Relaxed structures: C17H22O5S

Hydrostatic pressure was applied to C17H22O5S. The atoms and the lattice relaxed at each pressure.

C17H22O5S (P1), relaxed in rVV10 (our DFT code):
45
Lattice="7.4945 -0.0121 -0.0266 -3.492 7.3536 -0.0428 -1.4172 -3.9587 7.2595" pbc="T T T"
C 1.419 2.811 -0.008
C 0.14 2.282 0.188
C 3.933 5.888 0.191
H 2.923 5.479 0.299
H 4.907 3.962 0.411
C -1.069 5.426 0.611
H -3.549 6.89 0.703
H 2.033 3.094 0.846
C -2.509 4.982 0.883
H -0.374 4.697 1.033
O 2.671 -0.639 1.329
O -0.444 2.058 1.408
H 4.255 1.565 1.629
C 3.894 -0.512 1.929
O 1.215 5.929 1.952
C 4.11 0.872 2.47
H 1.282 1.682 2.535
C 0.379 2.304 2.566
H 0.665 3.364 2.634
S -2.85 4.614 2.658
H -0.53 -0.632 2.798
H 5.017 0.881 3.082
H 3.253 1.219 3.063
C 0.238 -1.087 3.436
H 1.135 -0.459 3.442
H -0.228 2.023 3.431
H 5.329 -2.088 4.132
H -3.085 2.713 4.649
H 3.224 -1.936 4.747
C -0.283 -1.285 4.835
H 0.247 3.704 4.876
C 5.921 -1.828 5.006
O 2.012 1.952 5.095
C 3.319 -2.783 5.443
C -3.238 2.613 5.728
H 1.466 -0.493 5.808
H 2.336 -3.018 5.853
C 0.486 -0.944 5.949
H -2.276 0.66 5.894
C 2.841 2.149 5.983
H -1.193 2.008 6.228
H -3.125 3.613 6.179
C 5.412 -2.001 6.293
C -2.222 1.649 6.375
O 4.14 -2.44 6.578

C17H22O5S (P1), at 1.5 GPa, relaxed in rVV10 (our DFT code):
45
Lattice="7.2347 -0.0144 -0.0536 -3.3731 7.1118 -0.0208 -1.3924 -3.8185 7.1869" pbc="T T T"
C 1.41 2.714 0.037
C 0.124 2.195 0.207
C 3.724 5.687 0.161
H 2.714 5.28 0.262
H 4.69 3.755 0.367
C -1.026 5.224 0.593
H -3.496 6.684 0.712
H 2.013 2.982 0.903
C -2.46 4.776 0.867
H -0.328 4.507 1.024
O 2.583 -0.596 1.282
O -0.483 1.967 1.412
H 4.139 1.594 1.657
C 3.784 -0.482 1.918
O 1.215 5.711 1.977
C 3.99 0.888 2.485
H 1.225 1.591 2.552
C 0.326 2.214 2.577
H 0.612 3.272 2.643
S -2.781 4.412 2.641
H -0.415 -0.516 2.779
H 4.89 0.887 3.106
H 3.126 1.22 3.075
C 0.31 -1.038 3.416
H 1.248 -0.476 3.443
H -0.289 1.934 3.435
H 5.133 -2.017 4.04
H 3.06 -1.854 4.588
H -3.009 2.696 4.593
C -0.235 -1.222 4.805
H 0.186 3.546 4.775
C 5.706 -1.76 4.925
O 1.839 1.899 4.994
C 3.12 -2.696 5.293
H 2.122 -2.921 5.663
C -3.162 2.568 5.668
H 1.508 -0.459 5.807
H -2.226 0.606 5.8
C 0.518 -0.891 5.932
C 2.662 2.099 5.888
H -1.12 1.933 6.14
C 5.177 -1.933 6.201
H -3.046 3.551 6.151
C -2.152 1.588 6.289
O 3.895 -2.356 6.459

C17H22O5S (P1), at 1.5 GPa, relaxed in HSE06+D3(BJ) (our DFT code):
45
Lattice="7.2658 -0.0042 -0.0324 -3.3777 7.1399 -0.0331 -1.3832 -3.8409 7.1268" pbc="T T T"
C 1.387 2.725 0.031
C 0.114 2.211 0.202
C 3.787 5.715 0.176
H 2.788 5.305 0.281
H 4.762 3.817 0.39
C -1.014 5.272 0.596
H -3.473 6.701 0.688
H 1.984 2.997 0.89
C -2.435 4.82 0.865
H -0.325 4.55 1.013
O 2.601 -0.612 1.285
O -0.475 1.992 1.393
H 4.141 1.561 1.638
C 3.78 -0.493 1.905
O 1.199 5.745 1.949
C 3.989 0.866 2.463
H 1.211 1.611 2.516
C 0.318 2.23 2.534
H 0.607 3.279 2.604
S -2.764 4.46 2.605
H -0.43 -0.545 2.756
H 3.134 1.199 3.046
H 4.882 0.862 3.079
C 0.3 -1.054 3.382
H 1.216 -0.473 3.417
H -0.287 1.956 3.392
H 5.174 -2.027 4.027
H -2.991 2.682 4.55
H 3.118 -1.849 4.588
H 0.232 3.592 4.744
C -0.241 -1.243 4.763
C 5.744 -1.769 4.905
O 1.916 1.896 4.976
C 3.185 -2.686 5.285
C -3.143 2.561 5.617
H 2.194 -2.915 5.652
H 1.482 -0.472 5.753
H -2.197 0.624 5.768
C 0.503 -0.909 5.877
C 2.727 2.096 5.854
H -1.118 1.956 6.094
H -3.046 3.544 6.085
C 5.216 -1.934 6.168
C -2.139 1.604 6.243
O 3.957 -2.355 6.418

C17H22O5S (P1), at 3 GPa, relaxed in r2SCAN+D3(BJ) (VASP):
45
Lattice="7.0076 0.0104 -0.0643 -3.2432 6.9092 0.0002 -1.3753 -3.7045 7.0839" pbc="T T T"
C 1.382 2.654 0.064
C 0.107 2.125 0.212
C 3.59 5.535 0.157
H 2.59 5.123 0.252
H 4.567 3.622 0.362
C -0.949 5.074 0.588
H 3.597 6.509 0.657
H 1.966 2.929 0.933
C -2.366 4.615 0.866
H -0.247 4.375 1.022
O 2.508 -0.55 1.245
O -0.511 1.904 1.401
H 3.994 1.62 1.709
C 3.674 -0.445 1.913
O 1.229 5.546 1.997
C 3.863 0.897 2.514
H 1.182 1.522 2.518
C 0.292 2.141 2.555
H 0.58 3.192 2.622
S -2.661 4.271 2.617
H -0.362 -0.462 2.731
H 4.758 0.888 3.13
H 3.002 1.201 3.111
C 0.343 -1.001 3.365
H 1.283 -0.455 3.407
H -0.313 1.861 3.411
H 4.971 -1.983 3.947
H 2.936 -1.722 4.478
H -2.922 2.681 4.533
H 0.163 3.474 4.626
C -0.213 -1.176 4.742
C 5.517 -1.706 4.834
O 1.727 1.882 4.905
C 2.962 -2.591 5.141
H 1.96 -2.819 5.467
C -3.068 2.526 5.597
H -2.131 0.577 5.706
H 1.497 -0.398 5.758
C 2.546 2.073 5.798
C 0.516 -0.832 5.87
H -1.034 1.9 6.046
C 4.976 -1.874 6.094
H -2.965 3.488 6.107
C -2.059 1.55 6.194
O 3.705 -2.307 6.327

C17H22O5S (P1), at 3 GPa, relaxed in HSE06+D3(BJ) (our DFT code):
45
Lattice="7.0772 0.0086 -0.0395 -3.2776 6.9608 -0.0222 -1.3627 -3.7427 7.0659" pbc="T T T"
C 1.379 2.662 0.059
C 0.108 2.142 0.217
C 3.655 5.571 0.164
H 2.659 5.155 0.266
H 4.637 3.675 0.372
C -0.958 5.13 0.575
H 3.656 6.548 0.651
C -2.371 4.667 0.85
H 1.97 2.929 0.924
H -0.263 4.418 0.996
O 2.542 -0.57 1.249
O -0.491 1.919 1.4
H 4.032 1.597 1.675
C 3.7 -0.462 1.904
O 1.211 5.592 1.975
C 3.895 0.885 2.486
H 1.193 1.558 2.523
C 0.295 2.167 2.541
H 0.577 3.217 2.606
S -2.679 4.316 2.59
H -0.377 -0.487 2.728
H 4.788 0.88 3.101
H 3.038 1.196 3.079
C 0.335 -1.018 3.355
H 1.264 -0.461 3.395
H -0.305 1.892 3.4
H 5.028 -1.976 3.97
H 2.995 -1.76 4.513
H -2.926 2.66 4.494
C -0.214 -1.197 4.73
H 0.201 3.501 4.653
C 5.586 -1.715 4.853
O 1.804 1.865 4.909
C 3.044 -2.612 5.192
H 2.046 -2.846 5.527
C -3.072 2.519 5.558
H 1.499 -0.429 5.735
H -2.128 0.583 5.686
C 2.616 2.061 5.787
C 0.52 -0.864 5.85
H -1.044 1.911 6.012
H -2.978 3.491 6.047
C 5.051 -1.888 6.112
C -2.065 1.56 6.165
O 3.792 -2.309 6.347

C17H22O5S (P1), at 6 GPa, relaxed in rVV10 (our DFT code):
45
Lattice="6.8036 0.0027 -0.0062 -3.1567 6.7899 -0.0397 -1.2763 -3.6501 7.0603" pbc="T T T"
C 1.402 2.579 0.108
C 0.116 2.06 0.244
C 3.421 5.43 0.196
H 2.423 5.008 0.313
H 4.402 3.503 0.362
C -0.896 4.975 0.478
H 3.436 6.4 0.712
C -2.306 4.508 0.805
H -0.169 4.29 0.901
H 1.997 2.821 0.986
O 2.487 -0.51 1.157
O -0.512 1.819 1.429
H 3.888 1.623 1.786
C 3.584 -0.459 1.952
O 1.17 5.374 2.084
C 3.762 0.877 2.577
H 1.185 1.512 2.58
C 0.275 2.11 2.589
H 0.53 3.175 2.625
S -2.536 4.169 2.582
H -0.255 -0.396 2.741
H 4.652 0.861 3.208
H 2.89 1.157 3.181
C 0.442 -0.956 3.372
H 1.402 -0.439 3.403
H -0.336 1.833 3.448
H 4.869 -1.916 3.995
H -2.87 2.67 4.433
H 2.88 -1.678 4.487
H 0.227 3.404 4.59
C -0.108 -1.128 4.754
C 5.415 -1.664 4.893
O 1.598 1.824 4.926
C 2.895 -2.56 5.139
H -1.272 3.978 5.382
C -2.98 2.493 5.502
H -2.068 0.524 5.561
H 1.625 -0.407 5.787
C 2.436 2.032 5.804
C 0.63 -0.819 5.891
H -0.925 1.827 5.857
C -1.955 1.498 6.049
H -2.852 3.442 6.035
C 4.874 -1.859 6.152
O 3.591 -2.293 6.369
